Relaxed structures: MoSe2

The amount of Cl in strained MoSe2 was varied, by putting it in place of one Se atom (site 1 of 2) in cells of 36, 21 and 12 atoms. In each cell the atoms and the lattice normal to the strained plane relaxed.

Cl substituting for Se (site 1 of 2) in MoSe2 (R3m), under -0.75% of biaxial strain in the (0001) plane, 4.17% Cl, relaxed in PBE+D3(BJ):
36
Lattice="6.5181 1.8817 6.3523 -1.6294 6.5857 -6.3523 -3.2593 7.5267 6.3526" pbc="T T T"
Se 0 3.763 -1.674
Se -1.629 6.584 -1.681
Se 1.634 6.596 -1.682
Se -0.005 9.411 -1.675
Mo 0 1.865 0.002
Mo 1.644 4.713 0.002
Mo 0 7.524 0.009
Mo 3.258 7.527 0
Mo -1.65 10.361 0.001
Mo 1.631 10.35 0.009
Cl 4.889 6.586 1.601
Se 1.629 0.935 1.691
Se 0.008 3.759 1.68
Se 3.264 3.766 1.691
Se -1.628 6.585 1.693
Se 1.631 6.589 1.69
Se -3.263 9.408 1.691
Se -0.011 9.415 1.682
Se 3.257 9.405 1.69
Se -1.631 12.235 1.691
Se 4.882 2.814 4.67
Se 3.261 5.646 4.672
Se -0.004 5.657 4.669
Se -1.621 8.459 4.673
Se 1.629 8.468 4.675
Se 0.012 11.287 4.673
Se 3.246 11.287 4.669
Se 1.63 14.112 4.662
Mo -1.628 6.585 6.353
Mo 1.63 6.584 6.361
Mo 4.885 6.588 6.363
Mo 0.001 9.407 6.367
Mo 3.261 9.409 6.361
Mo 1.631 12.229 6.353
Se 3.26 5.644 8.045
Se 1.635 8.464 8.044

Cl substituting for Se (site 1 of 2) in MoSe2 (R3m), under -0.75% of biaxial strain in the (0001) plane, 7.14% Cl, relaxed in PBE+D3(BJ):
{"group": "R3", "cell": {"a": 8.623, "c": 19.038}, "sites": [["Cl", "3a", 0, 0, 0.867], ["Mo", "3a", 0, 0, 0.6178], ["Mo", "9b", 0.0463, 0.8074, 0.2854], ["Mo", "9b", 0.1441, 0.43, 0.619], ["Se", "3a", 0, 0, 0.0418], ["Se", "9b", 0.0489, 0.8095, 0.5299], ["Se", "9b", 0.0492, 0.8114, 0.7073], ["Se", "9b", 0.1413, 0.4279, 0.0405], ["Se", "9b", 0.142, 0.4289, 0.8638]]}

Cl substituting for Se (site 1 of 2) in MoSe2 (R3m), under -0.75% of biaxial strain in the (0001) plane, 12.5% Cl, relaxed in PBE+D3(BJ):
{"group": "R3m", "cell": {"a": 6.518, "c": 19.095}, "sites": [["Cl", "3a", 0, 0, 0.0761], ["Mo", "3a", 0, 0, 0.8337], ["Mo", "9b", 0.0163, 0.5081, 0.833], ["Se", "3a", 0, 0, 0.2595], ["Se", "9b", 0.0006, 0.5003, 0.0791], ["Se", "9b", 0.0059, 0.503, 0.2533]]}
